Relaxed structures: Ta2W4Mo

One point defect at a time was put into Ta2W4Mo: W vacancy (next to 3 Mo, 4 Ta and 7 W); H interstitial. The perfect cell has 28 atoms. Its lattice was held, and the atoms relaxed.

A neutral W vacancy (next to 3 Mo, 4 Ta and 7 W) in Ta2W4Mo (R-3m), 28-atom cell, relaxed in r2SCAN:
{"group": "R3m", "cell": {"a": 9.014, "c": 19.532}, "sites": [["Mo", "3a", 0, 0, 0.5001], ["Mo", "9b", 0.168, 0.336, 0.8332], ["Ta", "3a", 0, 0, 0.2138], ["Ta", "3a", 0, 0, 0.7876], ["Ta", "9b", 0.1669, 0.3338, 0.1198], ["Ta", "9b", 0.1718, 0.3435, 0.5484], ["W", "3a", 0, 0, 0.0648], ["W", "3a", 0, 0, 0.3591], ["W", "3a", 0, 0, 0.6398], ["W", "9b", 0.0019, 0.501, 0.6409], ["W", "9b", 0.167, 0.334, 0.2648], ["W", "9b", 0.1672, 0.3344, 0.6918], ["W", "9b", 0.1674, 0.3348, 0.4023]]}

A neutral W vacancy (next to 3 Mo, 4 Ta and 7 W) in Ta2W4Mo (R-3m), 28-atom cell, relaxed in PBEsol:
{"group": "R3m", "cell": {"a": 8.976, "c": 19.38}, "sites": [["Mo", "3a", 0, 0, 0.0001], ["Mo", "9b", 0.168, 0.3359, 0.3333], ["Ta", "3a", 0, 0, 0.2875], ["Ta", "3a", 0, 0, 0.7136], ["Ta", "9b", 0.1669, 0.3338, 0.6196], ["Ta", "9b", 0.1717, 0.3433, 0.0485], ["W", "3a", 0, 0, 0.1401], ["W", "3a", 0, 0, 0.565], ["W", "3a", 0, 0, 0.8587], ["W", "9b", 0.0018, 0.5009, 0.1411], ["W", "9b", 0.1671, 0.3341, 0.7645], ["W", "9b", 0.1672, 0.3343, 0.1917], ["W", "9b", 0.1675, 0.3349, 0.9027]]}

A neutral H interstitial in Ta2W4Mo (R-3m), 28-atom cell, relaxed in r2SCAN:
29
Lattice="0 -5.204 -6.5106 -4.5068 2.602 -6.5106 4.5068 2.602 -6.5106" pbc="T T T"
W 0.009 0.005 -16.757
W -2.253 -1.303 -14.922
W 2.252 -1.298 -14.939
W -0.002 2.605 -14.938
Ta -0.003 0.004 -13.94
Mo -4.466 -2.59 -13.037
Ta -2.247 -1.297 -12.101
Ta 2.233 -1.25 -12.094
Ta 0.004 2.596 -12.103
W -0.008 0.006 -11.109
W -0.004 -2.601 -10.259
W -2.257 1.295 -10.255
W 2.25 1.307 -10.271
W -2.256 -1.301 -9.272
W 2.25 -1.305 -9.276
W -0.004 2.606 -9.273
W -0.007 -0.004 -8.43
Ta 2.231 1.275 -7.483
Ta 0 -2.598 -7.43
Ta -2.247 1.298 -7.43
Mo -2.256 -1.292 -6.515
Mo 2.251 -1.298 -6.512
Mo -0.005 2.603 -6.512
H 2.867 2.213 -5.974
Ta -0.002 -0.001 -5.594
W 0 -2.601 -4.598
W -2.253 1.303 -4.597
W 2.233 1.277 -4.565
W 0.001 0 -2.763

A neutral H interstitial in Ta2W4Mo (R-3m), 28-atom cell, relaxed in PBEsol:
29
Lattice="0 -5.1824 -6.4599 -4.4881 2.5912 -6.4599 4.4881 2.5912 -6.4599" pbc="T T T"
W 0.008 0.005 -16.624
W -2.243 -1.297 -14.798
W 2.243 -1.292 -14.817
W -0.002 2.593 -14.815
Ta -0.003 0.004 -13.834
Mo -4.443 -2.579 -12.937
Ta -2.237 -1.291 -12.003
Ta 2.223 -1.244 -11.996
Ta 0.003 2.587 -12.007
W -0.009 0.006 -11.028
W -0.004 -2.591 -10.174
W -2.248 1.288 -10.171
W 2.24 1.301 -10.189
W -2.247 -1.296 -9.204
W 2.24 -1.299 -9.207
W -0.004 2.595 -9.205
W -0.008 -0.004 -8.359
Ta 0 -2.588 -7.375
Ta -2.237 1.292 -7.375
Ta 2.221 1.268 -7.428
Mo -2.247 -1.286 -6.465
Mo 2.241 -1.294 -6.461
Mo -0.004 2.592 -6.46
H 2.862 2.207 -5.932
Ta -0.003 -0.002 -5.548
W 0 -2.59 -4.569
W -2.244 1.298 -4.569
W 2.222 1.269 -4.531
W 0.001 0 -2.745
